Crystal record: LiYPtSn (F-43m)

The starting structure is a calculated one from the Open Quantum Materials Database.

How was it computed?
VASP relaxed the cell in r2SCAN, with PBE PAW potentials (Li_sv, Y_sv, Sn_d, Pt), a 520 eV cutoff, Gaussian smearing of 0.02 eV. That geometry also served for the hybrid HSE06 (VASP).

Computing times, on virtual CPUs of a shared Intel Xeon server
Method | k-points | One run
r2SCAN (VASP) | 8×8×8 | not given
MS2 (GPAW) | 8×8×8 | 96 s on 2 CPUs
r2SCAN-L (VASP) | 8×8×8 | not given
HSE06 (VASP) | 4×4×4 | not given
B3LYP (PySCF) | 4×4×4 | not given
One run is the wall time to compute the 4-atom cell from scratch, at fixed geometry with those k-points, plus any analysis of its bands, orbitals and charges, which differs between methods.

Spin-orbit coupling is left out of the gap, though the crystal holds Pt. A mobility here is the drift mobility that phonons alone allow, with no impurities, defects or alloy disorder; a Hall mobility can be 0.6 to 2 times that. It is from the Boltzmann equation at the r2SCAN geometry, with bands fitted to a separate HSE06 run and spin–orbit coupling added. The phonons and couplings are PBEsol's, as the program for them takes no meta-GGA. The phonons are adjusted to match the speeds of sound and zone-centre vibrations of r2SCAN (VASP), and PBEsol's permittivity is lowered by a rule tuned to measured ones. In tests with r2SCAN the mobility was 0.7 to 1.2 times the highest measured one for the purest crystals (Si, Ge, GaAs and InP). Across 33 crystals this ratio was typically 1.3, as it was with PBEsol, and between 0.8 and 5 in four cases out of five. A change of under about 10% can be numerical.

Where are the atoms?
data_LiYPtSn
_symmetry_space_group_name_H-M 'F-43m'
_symmetry_Int_Tables_number 216
_cell_length_a 6.704
_cell_length_b 6.704
_cell_length_c 6.704
_cell_angle_alpha 90
_cell_angle_beta 90
_cell_angle_gamma 90
loop_
_atom_site_label
_atom_site_fract_x
_atom_site_fract_y
_atom_site_fract_z
Li1 0 0 0
Y1 0.25 0.25 0.25
Sn1 0.25 0.25 0.75
Pt1 0 0 0.5

What does the calculation predict?
Method | Band gap (eV) | Formation energy (eV/atom) | Volume per atom (Å³) | Electron mobility at 300 K (mean over directions), in cm²/(V s)
r2SCAN | 0.87 | −1.014 | 18.83 | 32.8
HSE06 | 0.98 | n/a | n/a | n/a

In r2SCAN the gap is indirect; the valence edge is mainly Y d and Pt p; the conduction edge is mainly Pt d and Y d. The hybrid B3LYP in the program PySCF disagrees on the band gap, giving 1.48 eV.

What is known of its stability?
At 0 K, r2SCAN finds no imaginary vibration at the zone centre.